Relaxed structures: HfTaTi2O8

In HfTaTi2O8, a fraction x of the Ti atoms was replaced by Ru. Every composition used one cell of 12 atoms with 2 of these sites, and the atoms and the lattice relaxed.

HfTaTiRuO8 (P-1), spin-polarized, unstable to distortion according to a learned potential, relaxed in PBEsol (VASP):
{"group": "P-1", "cell": {"a": 4.697, "b": 5.587, "c": 5.615, "alpha": 113.31, "beta": 90.1, "gamma": 90.04}, "sites": [["Hf", "1d", 0.5, 0, 0], ["O", "2i", 0.1855, 0.1414, 0.8363], ["O", "2i", 0.2001, 0.6619, 0.3552], ["O", "2i", 0.2999, 0.1611, 0.3558], ["O", "2i", 0.3048, 0.6373, 0.8391], ["Ru", "1c", 0, 0.5, 0], ["Ta", "1h", 0.5, 0.5, 0.5], ["Ti", "1b", 0, 0, 0.5]]}
